Crystal record: Sn3Pb3O8 (Pm)

This crystal was built from Pb3O4 (Pbam) by replacing 50% of the Pb by Sn in an ordered pattern.

Method
r2SCAN: meta-GGA DFT (VASP), gave the structure
HSE06: hybrid DFT (VASP), at the r2SCAN geometry
PBEsol: plane-wave DFT (VASP), relaxed for itself

Computing times, on virtual CPUs of a shared Intel Xeon server
Method | k-points | One run
r2SCAN (VASP) | 4×3×7 | 3.5 min on 8 CPUs
PBEsol (VASP) | 4×3×7 | 5.5 min on 2 CPUs
mBJ (VASP) | 4×3×7 | 33 min on 2 CPUs
mTASK (VASP) | 4×3×7 | 22 min on 4 CPUs
HSE06 (VASP) | 2×2×4 | 9.4 min on 16 CPUs
One run is the wall time to compute the 14-atom cell from scratch, at fixed geometry with those k-points, plus any analysis of its bands, orbitals and charges, which differs between methods.

Spin-orbit coupling is left out of the properties listed below, though the crystal holds Pb. Optical values are for the mean permittivity over polarisations, from direct transitions, broadened by 0.1 eV or more, and lack excitons, local fields and phonons. They have a k-mesh of their own (6×4×10), which can leave them a few per cent off. For HSE06 they come from the transitions of r2SCAN, all moved by the difference between the direct gaps, which can jump by a few tenths of an eV where that gap changes its k-point or its bands. The onset of absorption is not the band gap. In tests on known crystals, it was typically 23% too low in PBEsol and 8% too low in r2SCAN, but 9% too high with the hybrid HSE06.

Properties
Band gap (eV): r2SCAN gives 0.29, HSE06 gives 0.75, PBEsol gives 0.04
Formation energy (eV/atom): r2SCAN gives −1.163, PBEsol gives −1.115
Volume per atom (Å³): r2SCAN gives 17.21, PBEsol gives 16.71
Onset of strong absorption (10 per μm), in eV: r2SCAN gives 1.74, HSE06 gives 2.23, PBEsol gives 1.55

Stability
At 0 K, the machine-learned potential SevenNet-0 finds no imaginary vibration in a supercell of 28 atoms. Its r2SCAN energy of mixing from Pb3O4 and Sn3O4 in the Pbam structure is +179 meV/atom.

Structure
data_Sn3Pb3O8
_symmetry_space_group_name_H-M 'Pm'
_symmetry_Int_Tables_number 6
_cell_length_a 7.258
_cell_length_b 3.42
_cell_length_c 9.71
_cell_angle_alpha 90
_cell_angle_beta 91.03
_cell_angle_gamma 90
loop_
_atom_site_label
_atom_site_fract_x
_atom_site_fract_y
_atom_site_fract_z
O1 0.846 0 0.1946
O2 0.1586 0 0.8207
O3 0.3466 0 0.3046
O4 0.6651 0 0.6901
O5 0.8504 0.5 0.901
O6 0.1305 0.5 0.1142
O7 0.3725 0.5 0.6003
O8 0.6436 0.5 0.3901
Pb1 0.9943 0 0.0016
Pb2 0.5077 0 0.4953
Sn1 0.9399 0.5 0.3119
Pb3 0.0538 0.5 0.6843
Sn2 0.4314 0.5 0.1828
Sn3 0.5598 0.5 0.8084